Ir4Pd (C2/m)

The starting structure is that of Ir (Fm-3m), with 1/5 of the Ir replaced by Pd in one ordered arrangement.

Method
Structure relaxed by PBE in the program VASP. Relaxed separately: the machine-learned potential PET-OMat-S.

Computing times, on virtual CPUs of a shared server
Method | k-points | One run
PBE (VASP) | 13×13×13 | 3.7 min on 8 CPUs
r2SCAN (VASP) | 13×13×13 | 8 min on 8 CPUs
PET-OMat-S | n/a | under 1 s on 1 CPU
One run is the wall time to compute the 5-atom cell from scratch, at fixed geometry with those k-points, plus any analysis of its bands, orbitals and charges, which differs between methods.

The density of states is a broadened average over interpolated bands, and can be 20% or more from the value at the Fermi level itself.

Properties
Formation energy (eV/atom): PBE gives 0.060, PET-OMat-S gives 0.054
Volume per atom (Å³): PBE gives 14.63, PET-OMat-S gives 14.65
Bulk modulus (GPa): PET-OMat-S gives 285
Density of states at E_F (states/eV per atom): PBE gives 1.17

It has no band gap in PBE, and the states at the Fermi level are mainly Ir d.

Stability
At 0 K, PET-OMat-S finds no imaginary vibration in a supercell of 80 atoms. In PBE it is unstable against its elements.

Structure
The crystal is monoclinic (C2/m). Its primitive cell in POSCAR format:
Ir4Pd
1.0
0 -2.7428 0
-4.5522 1.3714 -0.0012
-1.243 1.3714 -5.8585
Pd Ir
1 4
Direct
0 0.5 0.5
0.6032 0.2978 0.9086
0.3968 0.7022 0.0914
0.8039 0.9066 0.7013
0.1961 0.0934 0.2987